Computed properties of PtLiSi (F-43m)

This crystal was modelled from PtCdSi (F-43m; itself made from AuAl2 by substitution) by replacing Cd by Li.

How was it computed?
Structure relaxed by r2SCAN in the program VASP. Relaxed separately: PBEsol (VASP) and the machine-learned potential SevenNet-l3i5.

Computing times, on virtual CPUs of a shared AMD EPYC server
Method | k-points | One run
r2SCAN (VASP) | 10×10×10 | not given
r2SCAN (GPAW) | 10×10×10 | 62 s on 2 CPUs
PBEsol (VASP) | 10×10×10 | not given
SCAN (GPAW) | 10×10×10 | 89 s on 2 CPUs
SevenNet-l3i5 | n/a | under 1 s on 1 CPU
One run is the wall time to compute the 3-atom cell from scratch, at fixed geometry with those k-points, plus any analysis of its bands, orbitals and charges, which differs between methods.

The Fermi velocity is from interpolated bands, which at times puts it 10 to 20% too low. The density of states is a broadened average over interpolated bands, and can be 20% or more from the value at the Fermi level itself.

What does the calculation predict?
Property | r2SCAN | PBEsol | SevenNet-l3i5
Formation energy (eV/atom) | −0.588 | −0.540 | −0.590
Volume per atom (Å³) | 15.34 | 15.19 | 15.67
Bulk modulus (GPa) | n/a | n/a | 109
Density of states at E_F (states/eV per atom) | 0.42 | 0.44 | n/a
Highest phonon at Γ (cm⁻¹) | n/a | 433 | 416
Mean Fermi velocity (10⁵ m/s) | 8.7 | 8.4 | n/a

It has no band gap in r2SCAN, and the states at the Fermi level are mainly Pt d, Pt p and Si p.

What is known of its stability?
At 0 K, PBEsol finds no imaginary vibration at the zone centre.

Where are the atoms?
The crystal is cubic, F-43m (No. 216), with a = 5.689 Å. Its sites are Si 4c (1/4, 1/4, 1/4); Li 4d (1/4, 1/4, 3/4); Pt 4a (0, 0, 0).